Relaxed structures: NiSi

A uniaxial stress strained NiSi along [001]. Positive strain is tensile. The atoms and the rest of the lattice relaxed, so that the only stress is the imposed one.

NiSi (Pnma), relaxed in PW91 (SIESTA):
{"group": "Pnma", "cell": {"a": 5.195, "b": 3.351, "c": 5.63}, "sites": [["Ni", "4c", 0.0085, 0.25, 0.8116], ["Si", "4c", 0.1798, 0.25, 0.4163]]}

NiSi (Pnma), -1.2% uniaxial strain along [001], relaxed in PBE (our DFT code):
{"group": "Pnma", "cell": {"a": 5.177, "b": 3.39, "c": 5.551}, "sites": [["Ni", "4c", 0.0086, 0.25, 0.8127], ["Si", "4c", 0.1786, 0.25, 0.4139]]}

NiSi (Pnma), -1.2% uniaxial strain along [001], relaxed in LDA (VASP):
{"group": "Pnma", "cell": {"a": 5.083, "b": 3.359, "c": 5.403}, "sites": [["Ni", "4c", 0.0099, 0.25, 0.8138], ["Si", "4c", 0.1794, 0.25, 0.4103]]}

NiSi (Pnma), -1.2% uniaxial strain along [001], relaxed in r2SCAN (our DFT code):
{"group": "Pnma", "cell": {"a": 5.119, "b": 3.369, "c": 5.493}, "sites": [["Ni", "4c", 0.0081, 0.25, 0.8123], ["Si", "4c", 0.1781, 0.25, 0.4139]]}

NiSi (Pnma), -1.2% uniaxial strain along [001], relaxed in PW91 (SIESTA):
{"group": "Pnma", "cell": {"a": 5.184, "b": 3.39, "c": 5.561}, "sites": [["Ni", "4c", 0.0091, 0.25, 0.8126], ["Si", "4c", 0.179, 0.25, 0.4131]]}

NiSi (Pnma), +1.2% uniaxial strain along [001], relaxed in PBE (our DFT code):
{"group": "Pnma", "cell": {"a": 5.192, "b": 3.325, "c": 5.686}, "sites": [["Ni", "4c", 0.0074, 0.25, 0.8109], ["Si", "4c", 0.1801, 0.25, 0.4194]]}

NiSi (Pnma), +1.2% uniaxial strain along [001], relaxed in LDA (VASP):
{"group": "Pnma", "cell": {"a": 5.093, "b": 3.3, "c": 5.535}, "sites": [["Ni", "4c", 0.0086, 0.25, 0.8119], ["Si", "4c", 0.181, 0.25, 0.4157]]}

NiSi (Pnma), +1.2% uniaxial strain along [001], relaxed in r2SCAN (our DFT code):
{"group": "Pnma", "cell": {"a": 5.133, "b": 3.308, "c": 5.626}, "sites": [["Ni", "4c", 0.007, 0.25, 0.8105], ["Si", "4c", 0.1796, 0.25, 0.4193]]}

NiSi (Pnma), +1.2% uniaxial strain along [001], relaxed in PW91 (SIESTA):
{"group": "Pnma", "cell": {"a": 5.202, "b": 3.322, "c": 5.696}, "sites": [["Ni", "4c", 0.0079, 0.25, 0.8105], ["Si", "4c", 0.1806, 0.25, 0.4189]]}

NiSi (Pnma), +2.4% uniaxial strain along [001], relaxed in PBE (our DFT code):
{"group": "Pnma", "cell": {"a": 5.191, "b": 3.3, "c": 5.753}, "sites": [["Ni", "4c", 0.0069, 0.25, 0.8099], ["Si", "4c", 0.1808, 0.25, 0.4216]]}

NiSi (Pnma), +2.4% uniaxial strain along [001], relaxed in LDA (VASP):
{"group": "Pnma", "cell": {"a": 5.1, "b": 3.27, "c": 5.6}, "sites": [["Ni", "4c", 0.0079, 0.25, 0.8111], ["Si", "4c", 0.1817, 0.25, 0.4183]]}

NiSi (Pnma), +2.4% uniaxial strain along [001], relaxed in r2SCAN (our DFT code):
{"group": "Pnma", "cell": {"a": 5.137, "b": 3.28, "c": 5.693}, "sites": [["Ni", "4c", 0.0065, 0.25, 0.8096], ["Si", "4c", 0.1803, 0.25, 0.4216]]}

NiSi (Pnma), +2.4% uniaxial strain along [001], relaxed in PW91 (SIESTA):
{"group": "Pnma", "cell": {"a": 5.219, "b": 3.281, "c": 5.764}, "sites": [["Ni", "4c", 0.0072, 0.25, 0.8099], ["Si", "4c", 0.1813, 0.25, 0.4217]]}

NiSi (Pnma), +2.4% uniaxial strain along [001], other dimensions held, relaxed in PBE (our DFT code):
{"group": "Pnma", "cell": {"a": 5.186, "b": 3.356, "c": 5.753}, "sites": [["Ni", "4c", 0.0067, 0.25, 0.8093], ["Si", "4c", 0.1811, 0.25, 0.4195]]}

NiSi (Pnma), +2.4% uniaxial strain along [001], other dimensions held, relaxed in LDA (VASP):
{"group": "Pnma", "cell": {"a": 5.085, "b": 3.332, "c": 5.6}, "sites": [["Ni", "4c", 0.0079, 0.25, 0.8104], ["Si", "4c", 0.1821, 0.25, 0.4158]]}

NiSi (Pnma), +2.4% uniaxial strain along [001], other dimensions held, relaxed in r2SCAN (our DFT code):
{"group": "Pnma", "cell": {"a": 5.122, "b": 3.342, "c": 5.693}, "sites": [["Ni", "4c", 0.0064, 0.25, 0.8088], ["Si", "4c", 0.1806, 0.25, 0.4194]]}

NiSi (Pnma), +2.4% uniaxial strain along [001], other dimensions held, relaxed in PW91 (SIESTA):
{"group": "Pnma", "cell": {"a": 5.196, "b": 3.351, "c": 5.764}, "sites": [["Ni", "4c", 0.0071, 0.25, 0.8092], ["Si", "4c", 0.1817, 0.25, 0.4189]]}
